Relaxed structures: Ba3CoC4

In Ba3CoC4, a fraction x of the Co atoms was replaced by Fe. Every composition used one cell of 16 atoms with 2 of these sites, and the atoms and the lattice relaxed.

Ba3CoC4 (P-1), relaxed in PBEsol:
{"group": "P-1", "cell": {"a": 4.002, "b": 4.767, "c": 8.699, "alpha": 98.81, "beta": 103.18, "gamma": 90.07}, "sites": [["Ba", "1a", 0, 0, 0], ["Ba", "2i", 0.1714, 0.7184, 0.343], ["C", "2i", 0.3459, 0.7765, 0.6906], ["C", "2i", 0.4086, 0.6517, 0.8167], ["Co", "1e", 0.5, 0.5, 0]]}

Ba3FeC4 (P-1), spin-polarized, relaxed in PBEsol:
{"group": "P-1", "cell": {"a": 3.959, "b": 4.794, "c": 8.754, "alpha": 81.34, "beta": 76.95, "gamma": 90.0}, "sites": [["Ba", "1a", 0, 0, 0], ["Ba", "2i", 0.1717, 0.7206, 0.6559], ["C", "2i", 0.3451, 0.7805, 0.3103], ["C", "2i", 0.4072, 0.653, 0.1859], ["Fe", "1e", 0.5, 0.5, 0]]}
